Relaxed structures: SbSeBr

One point defect at a time was put into SbSeBr: Br-on-Se antisite; Se-on-Br antisite; Sb vacancy. The perfect cell has 24 atoms. Its lattice was held, and the atoms relaxed.

A neutral Br-on-Se antisite in SbSeBr (Pnma), 24-atom cell, relaxed in PBE+D3(BJ) (VASP):
24
Lattice="0 -7.9902 0 8.2712 0 0 0 3.9951 10.2138" pbc="T T T"
Se 6.768 -6.991 0.501
Se 6.81 -2.996 0.501
Sb 1.019 -6.991 1.339
Sb 1.051 -2.996 1.394
Br 3.961 -4.989 1.886
Br 3.961 -1.004 1.886
Br 8.06 -4.977 3.238
Br 8.06 -1.015 3.238
Sb 5.126 -2.996 3.653
Sb 5.53 0.999 3.699
Se 2.641 -2.996 4.637
Br 2.593 0.999 4.611
Se 5.603 -5.016 5.58
Se 5.603 -0.977 5.58
Sb 3.11 -4.947 6.532
Sb 3.11 -1.046 6.532
Br 0.182 -2.996 6.971
Br 0.135 0.999 7.026
Br 4.229 -2.996 8.297
Br 4.28 0.999 8.365
Sb 7.237 -0.98 8.834
Sb 7.237 2.977 8.834
Se 1.473 -1.006 9.717
Se 1.473 3.003 9.717

A neutral Se-on-Br antisite in SbSeBr (Pnma), 24-atom cell, spin-polarized, relaxed in PBE+D3(BJ) (VASP):
24
Lattice="0 -7.9902 0 8.2712 0 0 0 3.9951 10.2138" pbc="T T T"
Se 6.744 -6.991 0.47
Se 6.774 -2.996 0.475
Sb 0.909 -6.991 1.337
Sb 0.978 -2.996 1.432
Br 3.953 -4.98 1.88
Br 3.953 -1.013 1.88
Br 8.093 -4.951 3.293
Br 8.093 -1.042 3.293
Sb 5.172 -2.996 3.735
Sb 5.121 0.999 3.678
Se 2.666 -2.996 4.621
Se 2.625 0.999 4.612
Se 5.625 -5.013 5.591
Se 5.625 -0.98 5.591
Sb 3.12 -4.996 6.495
Sb 3.12 -0.997 6.495
Br 0.184 -2.996 6.963
Se 0.2 0.999 7.094
Br 4.284 -2.996 8.327
Br 4.337 0.999 8.344
Sb 7.332 -0.892 8.736
Sb 7.332 2.889 8.736
Se 1.506 -0.988 9.743
Se 1.506 2.986 9.743

A neutral Sb vacancy in SbSeBr (Pnma), 24-atom cell, spin-polarized, relaxed in PBE+D3(BJ) (VASP):
23
Lattice="0 -7.9902 0 8.2712 0 0 0 3.9951 10.2138" pbc="T T T"
Se 6.681 -3.111 0.446
Se 0.404 -6.619 0.695
Sb 0.804 -2.805 1.583
Br 3.953 -5.031 1.853
Br 3.889 -0.991 1.859
Br 7.875 -0.772 2.991
Br 7.873 -4.789 3.331
Sb 5.097 -3.015 3.666
Sb 5.028 0.992 3.709
Se 2.574 -3.014 4.589
Se 2.526 0.98 4.629
Se 5.5 -4.985 5.586
Se 5.554 -1.03 5.584
Sb 3.023 -5.004 6.481
Sb 3.084 -1.068 6.47
Br 8.155 0.978 6.877
Br 0.13 -3.009 6.953
Br 4.29 -3.006 8.4
Br 4.215 0.974 8.359
Sb 7.215 2.661 8.693
Sb 7.309 -1.3 8.97
Se 1.522 -0.869 9.742
Se 1.345 2.868 9.689
